Relaxed structures from a DFT study of interstitial Ru in SnO (P4/nmm)

They can include metastable forms and reference structures, such as a clean host or a free molecule. Learned potentials proposed many of the starting structures, and made any amorphous part.

A periodic cell (O24RuSn24), relaxed in r2SCAN+rVV10:
49
Lattice="7.5891 -3.7946 4.7668 3.7946 7.5891 -4.7668 -3.7946 7.5891 4.7668" pbc="T T T"
Sn 2.859 2.811 -1.244
Sn 2.88 6.632 -1.121
Sn 2.877 10.447 -1.102
Sn 6.587 6.843 -0.911
O 0.872 2.8 -0.181
O 4.882 2.833 -0.149
O 10.293 4.79 -0.078
O 8.491 2.88 0.018
O 2.884 4.649 -0.033
O 6.66 4.853 -0.044
O 0.991 6.59 0
O 2.82 8.534 -0.011
O 0.955 10.46 0.029
O 8.521 6.737 0.126
O 4.685 6.644 0.15
O 4.675 10.443 0.166
O 6.598 8.563 0.625
Sn 5.035 0.938 0.925
Sn 0.664 0.979 0.988
Sn 0.994 4.646 1.13
Sn 0.948 12.428 1.131
Sn 4.734 4.638 1.165
Sn 8.462 4.772 1.178
Sn 0.97 8.514 1.155
Sn 4.601 8.534 1.363
Ru 2.863 0.979 2.071
Sn 6.508 -0.847 3.549
Sn 2.926 6.482 3.498
Sn -0.937 6.662 3.546
Sn 6.544 10.417 3.53
Sn 2.916 10.558 3.493
Sn 6.636 2.802 3.65
Sn 6.673 6.588 3.626
Sn 2.806 2.674 3.879
O -0.866 8.537 4.545
O 1.071 6.629 4.626
O -2.96 6.715 4.635
O 2.962 8.503 4.577
O 6.6 8.544 4.698
O 6.664 0.939 4.78
O 2.873 4.635 4.76
O 6.677 4.696 4.795
O -0.954 4.833 4.765
O 4.759 6.558 4.755
O 4.777 2.795 4.878
Sn 4.753 4.718 5.947
Sn 0.927 4.843 5.949
Sn 4.772 8.518 5.857
Sn 4.841 0.961 6.122

A periodic cell (O24RuSn24, atomic moments summing to 1.7 μB), relaxed in r2SCAN+rVV10:
49
Lattice="7.5891 -3.7946 4.7668 3.7946 7.5891 -4.7668 -3.7946 7.5891 4.7668" pbc="T T T"
Sn 2.83 2.782 -1.213
Sn 2.83 6.605 -1.117
Sn 2.843 10.475 -1.092
Sn 6.588 6.908 -0.974
O 4.934 2.867 -0.165
O 10.229 4.792 -0.195
O 0.886 2.75 -0.092
O 6.668 4.916 -0.13
O 8.47 2.879 -0.003
O 2.878 4.612 -0.005
O 2.795 8.541 -0.046
O 1.01 6.578 0.086
O 4.667 6.649 0.085
O 0.951 10.483 0.058
O 4.651 10.454 0.167
O 6.576 8.552 0.585
Sn 5.107 0.926 0.909
Sn 4.774 4.653 1.106
Sn 8.447 4.804 1.096
Sn 0.452 0.954 1.202
Sn 1.015 4.606 1.173
Sn 0.983 8.52 1.182
Sn 0.921 12.435 1.151
Sn 4.567 8.516 1.335
Ru 2.833 1.102 1.98
Sn 2.926 10.552 3.441
Sn 6.581 -0.852 3.541
Sn 2.938 6.453 3.479
Sn 6.564 10.421 3.532
Sn 6.67 6.589 3.644
Sn -0.959 6.672 3.587
Sn 6.676 2.791 3.689
Sn 2.799 2.661 3.932
O 2.993 8.482 4.452
O 1.11 6.583 4.633
O -0.716 8.523 4.568
O -2.981 6.736 4.705
O 6.587 8.535 4.728
O 4.729 -0.794 4.815
O 6.712 0.928 4.828
O 2.883 4.592 4.774
O 6.698 4.701 4.826
O -0.968 4.867 4.815
O 4.747 6.526 4.758
O 4.792 2.77 4.886
Sn 4.734 8.52 5.831
Sn 0.938 4.84 5.946
Sn 4.767 4.708 5.962
Sn 4.854 0.943 6.119

A periodic cell (O24RuSn24, charge -2), relaxed in r2SCAN+rVV10:
49
Lattice="7.5891 -3.7946 4.7668 3.7946 7.5891 -4.7668 -3.7946 7.5891 4.7668" pbc="T T T"
Sn 2.842 2.991 -1.455
Sn 2.938 6.654 -1.112
Sn 2.964 10.388 -1.11
Sn 6.588 6.703 -0.715
O 0.913 2.919 -0.322
O 4.765 2.942 -0.286
O 8.526 2.871 -0.014
O 2.851 4.709 -0.042
O 0.948 6.621 -0.026
O 2.858 8.508 0.039
O 0.982 10.439 -0.002
O 6.672 4.741 0.149
O 4.666 6.582 0.309
O 8.592 6.607 0.264
O 4.674 10.444 0.297
Sn 1.057 0.978 0.734
Sn 4.691 0.988 0.747
O 6.622 8.505 0.757
Sn 0.981 4.645 1.08
Sn 0.963 8.516 1.134
Sn 0.998 12.452 1.072
Sn 4.649 4.57 1.223
Sn 8.622 4.681 1.249
Sn 4.608 8.523 1.441
Ru 2.873 0.901 2.375
Sn -0.887 6.55 3.338
Sn 6.458 -0.875 3.547
Sn 2.894 6.541 3.516
Sn 6.585 10.433 3.521
Sn 2.892 10.569 3.521
Sn 6.544 2.817 3.676
Sn 6.671 6.614 3.651
Sn 2.816 2.712 4.035
O -0.916 8.578 4.021
O -2.837 6.602 4.458
O 0.988 6.593 4.519
O 2.833 8.565 4.596
O 6.649 -2.87 4.703
O -0.913 4.77 4.695
O 6.607 8.557 4.72
O 6.607 0.932 4.785
O 2.856 4.721 4.829
O 6.635 4.763 4.836
O 4.72 6.643 4.763
O 4.783 2.845 5.049
Sn 4.686 8.56 5.857
Sn 4.728 4.8 6.003
Sn 0.867 4.907 5.969
Sn 4.87 0.902 6.183

A periodic cell (O24RuSn24, charge -1, atomic moments summing to 0.9 μB), relaxed in r2SCAN+rVV10:
49
Lattice="7.5891 -3.7946 4.7668 3.7946 7.5891 -4.7668 -3.7946 7.5891 4.7668" pbc="T T T"
Sn 2.812 2.797 -1.203
Sn 2.849 6.598 -1.11
Sn 2.861 10.472 -1.101
Sn 6.589 6.864 -0.943
O 4.91 2.884 -0.182
O 0.869 2.769 -0.089
O 6.689 4.874 -0.093
O 8.492 2.867 -0.003
O 2.865 4.63 0.015
O 0.993 6.6 0.047
O 2.814 8.535 -0.043
O 0.955 10.462 0.043
O 4.675 6.631 0.122
O 4.665 10.451 0.16
O 6.589 8.553 0.611
Sn 5.072 0.943 0.898
Sn 4.762 4.635 1.143
Sn 8.482 4.794 1.107
Sn 0.475 0.972 1.228
Sn 0.994 4.625 1.178
Sn 0.981 8.521 1.162
Sn 0.932 12.444 1.16
Sn 4.591 8.528 1.338
Ru 2.835 1.002 2.033
Sn 6.565 -0.86 3.541
Sn 2.926 6.461 3.482
Sn 6.581 10.429 3.53
Sn 2.928 10.561 3.455
Sn 6.675 6.591 3.638
Sn -0.964 6.679 3.582
Sn 6.654 2.801 3.664
Sn 2.802 2.673 3.879
O -0.728 8.539 4.544
O 2.977 8.495 4.463
O 6.451 -2.807 4.568
O 1.093 6.583 4.615
O -2.97 6.727 4.702
O 6.598 8.53 4.716
O 4.746 -0.815 4.848
O 6.694 0.943 4.793
O 2.885 4.62 4.767
O 6.679 4.706 4.817
O -0.965 4.852 4.804
O 4.747 6.544 4.751
O 4.785 2.783 4.873
Sn 4.737 8.517 5.823
Sn 4.751 4.709 5.949
Sn 0.94 4.848 5.951
Sn 4.846 0.958 6.111

A periodic cell (O24RuSn24, charge +1, atomic moments summing to 0.8 μB), relaxed in r2SCAN+rVV10:
49
Lattice="7.5891 -3.7946 4.7668 3.7946 7.5891 -4.7668 -3.7946 7.5891 4.7668" pbc="T T T"
Sn 2.863 2.793 -1.243
Sn 2.854 6.639 -1.127
Sn 2.844 10.453 -1.096
Sn 6.585 6.898 -0.915
O 0.891 2.761 -0.164
O 4.915 2.837 -0.139
O 2.893 4.637 -0.059
O 10.254 4.804 -0.076
O 6.641 4.906 -0.094
O 8.465 2.889 0.021
O 1.002 6.568 0.027
O 2.796 8.543 -0.019
O 0.946 10.478 0.048
O 4.671 6.667 0.117
O 4.656 10.444 0.154
O 6.584 8.567 0.613
Sn 5.08 0.923 0.89
Sn 0.576 0.976 1.046
Sn 1.02 4.628 1.127
Sn 4.745 4.659 1.121
Sn 0.937 12.424 1.133
Sn 8.42 4.788 1.161
Sn 0.966 8.51 1.169
Sn 4.564 8.534 1.359
Ru 2.852 1.046 2.007
Sn 2.946 6.461 3.49
Sn 6.536 10.419 3.547
Sn 2.923 10.563 3.471
Sn 6.526 -0.849 3.556
Sn 6.668 6.591 3.633
Sn -0.941 6.66 3.564
Sn 6.656 2.787 3.661
Sn 2.81 2.651 3.935
O 2.987 8.486 4.532
O 1.097 6.604 4.637
O -0.776 8.523 4.586
O -2.964 6.747 4.668
O 6.599 8.554 4.716
O 6.696 0.917 4.812
O 2.879 4.593 4.763
O 6.692 4.686 4.79
O -0.965 4.842 4.774
O 4.759 6.54 4.762
O 4.71 -0.816 4.864
O 4.792 2.77 4.882
Sn 4.775 4.708 5.949
Sn 0.931 4.827 5.935
Sn 4.761 8.517 5.855
Sn 4.86 0.952 6.131

A periodic cell (O24RuSn24, charge +2), relaxed in r2SCAN+rVV10:
49
Lattice="7.5891 -3.7946 4.7668 3.7946 7.5891 -4.7668 -3.7946 7.5891 4.7668" pbc="T T T"
Sn 6.595 6.512 -1.235
Sn 2.75 2.833 -1.111
Sn 2.828 6.627 -1.146
Sn 2.855 10.391 -1.072
O 6.65 4.58 -0.05
O 8.563 6.429 -0.094
O 0.826 6.651 -0.112
O 4.649 2.82 -0.047
O 2.774 4.774 0.025
O 4.789 6.594 -0.021
O 0.969 10.356 0.038
O 2.742 0.973 0.122
O 0.891 2.897 0.083
O 2.863 8.478 0.069
O 2.856 12.249 0.155
O 0.969 14.184 0.579
Sn 8.57 4.551 1.052
Sn 4.719 4.708 1.117
Sn 0.823 4.813 1.111
Sn 0.834 8.467 1.108
Sn 4.819 8.494 1.127
Sn 4.712 0.978 1.156
Sn 0.926 1.044 1.358
Sn 0.952 12.169 1.361
Sn 6.733 -1.035 3.55
Sn 6.551 2.833 3.491
Sn 2.69 6.747 3.466
Sn 6.781 6.704 3.51
Sn 2.77 10.369 3.52
Sn 2.849 2.812 3.551
Sn 6.97 10.391 3.783
Sn -1.144 6.606 3.955
O 4.755 6.804 4.537
O 4.928 10.368 4.527
O 2.936 0.825 4.65
O 6.545 0.876 4.619
O 4.69 2.981 4.602
O 6.599 4.849 4.576
O 2.825 4.92 4.619
O 0.81 6.678 4.721
O 2.801 8.561 4.749
O 6.764 -2.906 4.775
O 1.021 2.809 4.76
O 6.782 8.5 4.778
Sn 4.709 5.083 5.651
Sn 4.72 0.539 5.812
Sn 4.775 8.6 5.798
Sn 1.035 4.715 5.906
Ru 4.932 2.837 6.714

A periodic cell (O50RuSn50, charge +2), relaxed in r2SCAN+rVV10:
101
Lattice="0 -11.3837 4.7668 -7.5891 3.7946 9.5336 -11.3837 3.7946 -4.7668" pbc="T T T"
Sn -12.325 -0.965 -1.157
Sn -8.531 2.553 -1.157
Sn -12.289 2.838 -1.157
Sn -8.53 -1.075 -1.131
O -10.518 -4.788 -0.002
O -8.53 -2.942 0.046
O -4.737 -2.868 0.009
O -12.353 -2.849 0.006
O -10.424 -1.014 0.026
O -6.641 -1.014 0.042
O -2.873 -0.966 -0.005
O -8.528 0.844 0.013
O -12.314 0.935 -0.006
O -4.774 0.943 -0.02
O -10.357 2.775 -0.012
O -14.173 2.877 -0.019
Sn -10.713 -6.627 1.128
Sn -6.329 -6.633 1.142
Sn -14.216 0.961 1.135
Sn -2.928 0.956 1.142
Sn -14.169 4.775 1.128
Sn -10.474 -2.887 1.176
Sn -6.606 -2.894 1.178
Sn -2.825 -2.844 1.158
Sn -10.46 0.897 1.176
Sn -6.621 0.905 1.186
Ru -8.528 -6.627 2.383
Sn -4.788 -8.536 3.595
Sn -1.007 -8.492 3.577
Sn -12.285 -4.702 3.592
Sn -4.763 -4.703 3.606
Sn -8.522 -4.43 3.638
Sn -12.336 -0.919 3.599
Sn -4.713 -0.9 3.61
Sn -8.523 -0.838 3.631
Sn -16.097 2.902 3.625
Sn -12.33 2.866 3.619
Sn -8.522 2.854 3.599
O -8.525 -6.603 4.577
O -1.054 -10.419 4.73
O -2.915 -8.509 4.736
O -12.233 -6.624 4.73
O -4.824 -6.618 4.738
O -14.169 -4.736 4.719
O -2.868 -4.748 4.734
O -12.313 -2.82 4.749
O -16.106 0.964 4.728
O -6.616 2.853 4.741
O -6.702 -8.602 4.757
O -10.367 -4.637 4.759
O -6.682 -4.629 4.766
O -4.718 -2.808 4.754
O -8.524 -2.715 4.811
O -14.224 -0.945 4.752
O -10.45 -0.889 4.759
O -6.599 -0.884 4.771
O -12.358 0.981 4.758
O -8.524 0.984 4.811
O -4.691 0.983 4.769
O -14.235 2.902 4.803
O -10.432 2.86 4.751
O -12.315 4.77 4.769
O -16.103 4.853 4.784
O -18.093 6.719 4.769
Sn -10.344 -6.626 5.813
Sn -6.712 -6.622 5.823
Sn -2.896 -6.627 5.906
Sn -14.212 -2.839 5.905
Sn -10.466 -2.765 5.944
Sn -14.232 0.953 5.911
Sn -10.448 0.986 5.921
Sn -6.594 0.999 5.931
Sn -18.009 4.789 5.927
Sn -14.194 4.793 5.925
Sn -6.576 -2.758 5.95
Sn -12.266 -0.908 8.349
Sn -8.578 2.817 8.347
Sn -4.72 -8.522 8.363
Sn -12.249 -4.759 8.354
Sn -8.492 -4.735 8.363
Sn -4.729 -4.745 8.367
Sn -8.481 -0.914 8.379
Sn -12.349 2.816 8.379
Sn -16.111 -4.649 8.467
Sn -16.119 -1.029 8.473
O -4.718 -6.65 9.533
O -8.513 -6.646 9.504
O -14.128 -4.656 9.529
O -10.369 -4.734 9.535
O -6.612 -4.747 9.532
O -12.2 -2.83 9.511
O -8.47 -2.814 9.52
O -14.144 -1.016 9.539
O -10.377 -0.92 9.518
O -8.504 0.972 9.545
O -6.581 -0.893 9.569
O -16.138 -2.834 9.721
Sn -10.394 -6.633 10.677
Sn -6.623 -6.643 10.678
Sn -10.316 -2.824 10.681
Sn -6.585 -2.841 10.679

A periodic cell (O50RuSn50), relaxed in r2SCAN+rVV10:
101
Lattice="0 -11.3837 4.7668 -7.5891 3.7946 9.5336 -11.3837 3.7946 -4.7668" pbc="T T T"
Sn -12.323 -0.912 -1.172
Sn -8.56 -0.941 -1.164
Sn -12.307 2.858 -1.118
Sn -8.55 3.018 -0.926
O -10.557 -4.791 -0.174
O -8.571 -2.923 -0.054
O -12.366 -2.834 -0.072
O -2.918 -0.944 -0.052
O -4.761 -2.839 -0.045
O -10.41 -0.962 0.005
O -6.709 -0.976 0.009
O -12.304 0.954 0.022
O -8.543 1.029 -0.029
O -4.829 0.957 -0.033
O -14.243 2.814 -0.017
O -10.464 2.879 0.131
Sn -10.758 -6.628 0.974
Sn -10.443 -2.936 1.108
Sn -6.686 -2.936 1.119
Sn -2.87 -2.82 1.12
Sn -2.964 0.952 1.111
Sn -14.24 0.945 1.155
Sn -10.434 0.924 1.183
Sn -6.681 0.928 1.175
Sn -14.261 4.724 1.15
Ru -8.571 -6.62 2.074
Sn -1.068 -8.469 3.496
Sn -4.833 -8.474 3.635
Sn -12.312 -4.785 3.642
Sn -4.799 -4.749 3.646
Sn -12.341 -0.951 3.6
Sn -8.556 -1.004 3.603
Sn -4.771 -0.976 3.609
Sn -12.361 2.833 3.615
Sn -8.549 2.834 3.614
Sn -16.126 2.893 3.633
Sn -8.561 -4.911 3.872
O -1.106 -10.43 4.65
O -18.121 6.709 4.603
O -2.912 -8.521 4.741
O -2.849 -4.71 4.736
O -12.333 -2.854 4.747
O -8.549 0.933 4.729
O -12.322 4.75 4.715
O -12.379 -6.663 4.791
O -4.731 -6.606 4.802
O -14.235 -4.754 4.757
O -8.564 -2.938 4.779
O -4.784 -2.854 4.787
O -10.433 -0.962 4.758
O -6.684 -0.974 4.767
O -14.236 -0.945 4.758
O -12.349 0.941 4.775
O -4.761 0.915 4.769
O -16.137 0.977 4.771
O -10.449 2.835 4.759
O -6.643 2.831 4.763
O -14.249 2.883 4.798
O -16.128 4.842 4.75
O -6.633 -8.479 4.914
O -10.495 -4.793 4.911
O -6.635 -4.775 4.91
O -8.553 -6.626 5.381
Sn -2.837 -6.617 5.901
Sn -14.237 -2.849 5.896
Sn -10.466 -2.841 5.949
Sn -10.438 0.942 5.897
Sn -6.668 0.936 5.907
Sn -14.241 0.963 5.924
Sn -14.232 4.849 5.899
Sn -18.026 4.863 5.897
Sn -6.656 -2.841 5.965
Sn -10.546 -6.667 6.126
Sn -6.557 -6.628 6.141
Sn -12.252 -4.789 8.283
Sn -16.135 -4.703 8.301
Sn -16.152 -0.971 8.281
Sn -12.265 -0.856 8.261
Sn -12.411 2.846 8.346
Sn -8.64 2.799 8.264
Sn -4.749 -8.554 8.373
Sn -8.522 -4.736 8.399
Sn -4.749 -4.721 8.381
Sn -8.507 -0.91 8.362
O -16.092 -2.833 9.317
O -14.135 -4.699 9.385
O -12.225 -2.809 9.417
O -14.158 -0.961 9.356
O -8.544 -6.648 9.542
O -4.749 -6.644 9.51
O -10.417 -4.729 9.543
O -8.519 -2.812 9.516
O -10.414 -0.904 9.493
O -8.561 0.997 9.493
O -6.641 -4.729 9.555
O -6.631 -0.887 9.552
Sn -13.984 -2.819 10.464
Sn -10.456 -6.644 10.673
Sn -6.641 -6.646 10.674
Sn -10.384 -2.801 10.656
Sn -6.631 -2.806 10.691

A periodic cell (O50RuSn50, charge +1, atomic moments summing to 0.8 μB), relaxed in r2SCAN+rVV10:
101
Lattice="0 -11.3837 4.7668 -7.5891 3.7946 9.5336 -11.3837 3.7946 -4.7668" pbc="T T T"
Sn -12.303 -0.914 -1.171
Sn -8.558 -0.94 -1.19
Sn -12.321 2.869 -1.122
Sn -8.542 3.079 -0.923
O -10.546 -4.825 -0.156
O -8.571 -2.941 -0.088
O -12.329 -2.837 -0.066
O -2.925 -0.952 -0.063
O -4.835 0.966 -0.058
O -8.533 1.076 -0.086
O -4.776 -2.831 -0.032
O -10.381 -0.957 0.012
O -6.728 -0.974 0.005
O -12.284 0.969 0.005
O -14.246 2.807 -0.031
O -10.454 2.906 0.091
Sn -10.827 -6.64 1.022
Sn -10.425 -2.934 1.09
Sn -6.691 -2.932 1.098
Sn -2.869 -2.815 1.116
Sn -14.226 0.943 1.147
Sn -6.69 0.948 1.145
Sn -2.988 0.951 1.105
Sn -14.277 4.717 1.147
Sn -10.412 0.947 1.154
Ru -8.574 -6.55 2.004
Sn -1.052 -8.478 3.499
Sn -4.809 -8.455 3.622
Sn -12.325 -4.792 3.646
Sn -12.331 -0.952 3.598
Sn -8.552 -0.999 3.595
Sn -4.78 -0.986 3.606
Sn -12.352 2.822 3.616
Sn -8.538 2.836 3.606
Sn -16.122 2.883 3.631
Sn -4.781 -4.75 3.651
Sn -8.561 -4.934 3.933
O -18.112 6.733 4.634
O -1.132 -10.434 4.652
O -2.905 -8.511 4.74
O -2.822 -4.712 4.728
O -12.326 -2.862 4.74
O -14.225 -0.948 4.749
O -8.538 0.935 4.722
O -12.317 4.733 4.725
O -16.12 4.846 4.744
O -12.391 -6.666 4.805
O -4.71 -6.598 4.814
O -14.237 -4.758 4.759
O -8.567 -2.967 4.759
O -4.779 -2.866 4.795
O -10.418 -0.966 4.76
O -6.692 -0.988 4.769
O -12.342 0.936 4.777
O -4.767 0.904 4.753
O -16.134 0.967 4.765
O -10.438 2.83 4.75
O -6.633 2.832 4.759
O -14.249 2.879 4.798
O -6.624 -8.449 4.877
O -10.501 -4.81 4.914
O -6.632 -4.788 4.908
O -8.549 -6.632 5.37
Sn -2.813 -6.614 5.904
Sn -14.233 -2.849 5.895
Sn -10.466 -2.843 5.943
Sn -10.425 0.945 5.892
Sn -6.665 0.936 5.9
Sn -14.238 0.95 5.921
Sn -18.017 4.849 5.886
Sn -14.216 4.827 5.888
Sn -6.653 -2.847 5.963
Sn -10.565 -6.678 6.13
Sn -6.528 -6.632 6.143
Sn -12.237 -4.802 8.288
Sn -16.131 -4.707 8.307
Sn -16.152 -0.993 8.27
Sn -12.254 -0.846 8.255
Sn -12.413 2.841 8.34
Sn -8.633 2.799 8.271
Sn -4.748 -8.553 8.37
Sn -8.515 -4.749 8.397
Sn -4.742 -4.728 8.379
Sn -8.497 -0.906 8.367
O -16.032 -2.849 9.343
O -14.111 -4.706 9.404
O -12.198 -2.81 9.389
O -14.145 -0.966 9.354
O -8.536 -6.655 9.544
O -4.74 -6.644 9.51
O -10.409 -4.742 9.545
O -6.636 -4.736 9.549
O -8.511 -2.815 9.506
O -10.407 -0.889 9.489
O -8.54 1.002 9.508
O -6.62 -0.886 9.563
Sn -13.936 -2.825 10.451
Sn -10.367 -2.804 10.644
Sn -10.442 -6.656 10.675
Sn -6.633 -6.651 10.674
Sn -6.624 -2.821 10.686

A periodic cell (O24RuSn24, charge +2), relaxed in r2SCAN+rVV10:
49
Lattice="7.5891 -3.7946 4.7668 3.7946 7.5891 -4.7668 -3.7946 7.5891 4.7668" pbc="T T T"
Sn 2.792 10.4 -1.177
Sn 2.809 2.816 -1.144
Sn 2.804 6.635 -1.145
Sn 6.604 6.669 -1.036
O 0.92 2.809 -0.002
O 4.688 2.828 0.047
O 2.822 4.748 -0.028
O 10.416 4.666 0
O 8.528 6.603 0.036
O 0.908 6.667 -0.02
O 0.897 10.471 0.05
O 2.858 12.293 0.025
O 0.921 14.169 0.01
O 8.491 2.835 0.08
O 6.583 4.734 0.053
O 4.687 6.674 0.122
O 2.784 8.568 0.081
Sn 0.916 4.746 1.101
Sn 0.934 0.929 1.155
Sn 4.695 0.924 1.177
Sn 4.692 4.698 1.18
Sn 8.513 4.75 1.201
Sn 0.836 8.555 1.168
Sn 0.975 12.311 1.234
Ru 5.979 10.092 1.319
Sn 4.321 8.248 1.467
Sn 2.964 2.846 3.353
Sn 6.6 -0.996 3.605
Sn 6.638 2.849 3.571
Sn -1.019 6.623 3.574
Sn 2.9 6.713 3.667
Sn 6.626 6.702 3.671
Sn 2.792 10.437 3.676
Sn 6.6 10.351 3.788
O 1.037 2.956 4.295
O 2.958 4.808 4.554
O 6.656 0.923 4.688
O 2.955 1.023 4.704
O 4.802 2.864 4.734
O 6.607 4.802 4.742
O 0.979 6.586 4.705
O 4.726 6.715 4.818
O -0.964 8.478 4.751
O 2.812 8.531 4.823
O 6.617 8.546 4.927
Sn 0.979 4.737 5.697
Sn 4.772 0.989 5.918
Sn 4.722 4.73 5.88
Sn 4.693 8.545 6.026

A periodic cell (O24RuSn24), relaxed in r2SCAN+rVV10:
49
Lattice="7.5891 -3.7946 4.7668 3.7946 7.5891 -4.7668 -3.7946 7.5891 4.7668" pbc="T T T"
Sn 2.922 2.749 -1.164
Sn 2.866 6.594 -1.19
Sn 6.634 6.652 -1.183
Sn 2.781 10.554 -1.142
O 0.957 2.815 -0.095
O 2.923 4.639 -0.05
O 6.668 4.748 -0.069
O 4.744 6.633 -0.056
O 2.817 8.48 -0.079
O 4.858 2.755 0.006
O 10.355 4.805 0.032
O 1.019 6.495 0.034
O 8.469 6.706 0.031
O 2.858 0.941 0.086
O 8.522 2.825 0.08
O 4.494 10.544 0.11
O 2.68 12.442 0.082
O 0.838 14.308 0.055
O 0.941 10.427 0.171
Sn 4.719 8.597 1.036
Sn 0.997 4.62 1.066
Sn 4.806 4.723 1.117
Sn 4.805 0.887 1.173
Sn 0.908 0.978 1.168
Sn 8.508 4.775 1.184
Sn 1.035 8.481 1.177
Sn 0.884 12.368 1.222
Sn 3.262 2.599 3.213
Ru 1.678 4.481 3.487
Sn 6.583 -0.944 3.6
Sn 6.739 2.813 3.637
Sn 6.74 6.571 3.643
Sn 2.964 6.652 3.626
Sn 2.899 10.423 3.595
Sn -0.951 6.629 3.658
Sn 6.605 10.451 3.658
O 2.8 1.029 4.671
O 4.813 2.874 4.72
O 4.796 6.493 4.705
O 2.978 8.432 4.657
O 6.651 0.912 4.826
O 6.792 4.663 4.781
O 0.913 6.64 4.791
O 6.625 8.51 4.757
O 2.767 4.743 5.292
Sn 4.706 0.978 5.935
Sn 4.783 8.492 5.923
Sn 4.766 4.682 5.965
Sn 0.832 4.785 6.148

A periodic cell (O24RuSn24, charge +1, atomic moments summing to 0.8 μB), relaxed in r2SCAN+rVV10:
49
Lattice="7.5891 -3.7946 4.7668 3.7946 7.5891 -4.7668 -3.7946 7.5891 4.7668" pbc="T T T"
Sn 6.604 6.33 -1.184
Sn 2.833 2.787 -1.07
Sn 2.9 6.558 -1.147
Sn 2.868 10.485 -1.148
O 0.989 6.588 -0.051
O 2.947 8.501 -0.067
O 4.827 2.733 -0.023
O 0.812 2.872 -0.034
O 6.685 4.591 0.04
O 4.811 6.512 0.037
O 8.424 6.613 0.003
O 1.015 10.4 0.014
O 0.824 14.289 0.02
O 2.865 4.639 0.062
O 2.749 0.987 0.163
Sn 0.649 0.991 1.089
Sn 0.889 4.743 1.149
Sn 1.036 8.499 1.133
Sn 4.806 8.531 1.057
Sn 0.928 12.335 1.144
Sn 5.009 0.952 1.16
Sn 4.743 4.645 1.206
Sn 8.537 4.695 1.172
Ru 2.809 0.976 2.38
Sn 6.628 10.396 3.524
Sn 6.525 -0.878 3.57
Sn 6.618 2.867 3.62
Sn 2.801 3.183 3.64
Sn 2.898 6.633 3.602
Sn 6.71 6.568 3.577
Sn 2.922 10.362 3.579
Sn -0.987 6.739 3.7
O 2.786 1.024 4.586
O 6.537 -2.797 4.659
O 4.834 6.599 4.729
O 6.705 8.482 4.66
O 6.523 0.994 4.753
O 0.931 2.979 4.806
O 4.68 2.974 4.75
O 6.719 4.7 4.807
O -0.993 4.85 4.786
O 0.964 6.748 4.757
O 2.967 8.491 4.777
O 4.82 10.372 4.764
O 2.827 4.884 4.909
Sn 4.611 0.982 5.822
Sn 4.897 8.491 5.899
Sn 0.89 4.836 5.982
Sn 4.815 4.788 5.978

A periodic cell (O24RuSn24, charge +1, atomic moments summing to 1 μB), relaxed in r2SCAN+rVV10:
49
Lattice="7.5891 -3.7946 4.7668 3.7946 7.5891 -4.7668 -3.7946 7.5891 4.7668" pbc="T T T"
Sn 2.844 2.807 -1.152
Sn 6.577 6.632 -1.202
Sn 2.788 6.692 -1.155
Sn 2.844 10.503 -1.149
O 0.969 2.756 -0.011
O 2.798 4.76 -0.043
O 6.576 4.819 0.025
O 0.904 6.681 0.018
O 4.675 6.699 -0.031
O 2.802 8.615 0.011
O 0.915 10.561 -0.027
O 4.716 2.883 0.051
O 8.415 2.907 0.11
O 10.363 4.715 0.087
O 0.943 14.234 0.079
Sn 0.916 4.73 1.106
Sn 4.674 4.81 1.147
Sn 0.901 8.604 1.115
Sn 4.752 8.574 1.121
Sn 0.962 0.913 1.166
Sn 4.8 1.005 1.218
Sn 8.462 4.846 1.225
Sn 0.946 12.391 1.171
Sn 2.835 2.833 3.505
Sn 6.695 2.87 3.505
Sn 6.688 -1.049 3.56
Sn 2.871 6.687 3.561
Sn 6.654 6.783 3.561
Sn 2.763 10.489 3.645
Sn -0.671 6.627 3.742
Sn 6.356 10.46 3.751
O 4.787 2.82 4.49
O 6.687 0.89 4.625
O 6.64 4.835 4.63
O 4.736 -0.943 4.698
O 2.849 0.928 4.689
O 0.986 2.852 4.742
O 2.898 4.729 4.65
O 2.832 8.574 4.745
O 1.07 6.62 4.842
O 4.708 6.676 4.752
O -0.84 8.482 4.825
O -0.849 4.778 4.866
O 6.527 8.618 4.852
Sn 4.782 0.899 5.708
Sn 4.78 4.801 5.731
Sn 1.075 4.679 5.95
Sn 4.666 8.524 5.996
Ru 4.741 2.845 7.322

A periodic cell (O24RuSn24, charge +2), relaxed in HSE06:
49
Lattice="7.5891 -3.7946 4.7668 3.7946 7.5891 -4.7668 -3.7946 7.5891 4.7668" pbc="T T T"
Sn 2.832 2.775 -1.053
Sn 6.611 6.372 -1.13
Sn 2.884 6.569 -1.145
Sn 2.848 10.477 -1.134
O 10.328 4.801 -0.056
O 0.984 6.571 -0.055
O 2.935 8.502 -0.06
O 4.834 2.722 -0.015
O 0.818 2.858 -0.021
O 2.876 4.641 0.037
O 6.672 4.616 -0.042
O 4.815 6.511 0.02
O 8.409 6.62 0.009
O 1.012 10.413 0.039
O 0.829 14.309 0.037
O 2.757 0.986 0.199
Sn 4.784 8.53 1.042
Sn 5.013 0.946 1.146
Sn 0.653 0.992 1.093
Sn 0.903 4.741 1.131
Sn 1.02 8.493 1.127
Sn 0.945 12.345 1.136
Sn 4.74 4.639 1.155
Sn 8.514 4.689 1.156
Ru 2.807 0.981 2.391
Sn 6.535 -0.886 3.601
Sn 6.623 2.849 3.627
Sn 6.715 6.583 3.603
Sn 2.913 6.67 3.596
Sn 2.926 10.338 3.588
Sn 6.626 10.397 3.566
Sn 2.806 3.136 3.683
Sn -0.993 6.75 3.717
O 2.781 1.012 4.563
O 4.664 2.956 4.745
O 4.836 6.609 4.734
O 0.971 6.758 4.747
O 6.723 8.498 4.698
O 6.541 0.983 4.781
O 0.941 2.986 4.783
O 6.705 4.686 4.789
O -0.988 4.85 4.77
O 2.821 4.861 4.801
O 2.969 8.49 4.807
O 4.805 10.373 4.777
Sn 4.626 0.981 5.823
Sn 4.818 4.787 5.939
Sn 0.897 4.851 5.921
Sn 4.897 8.491 5.909
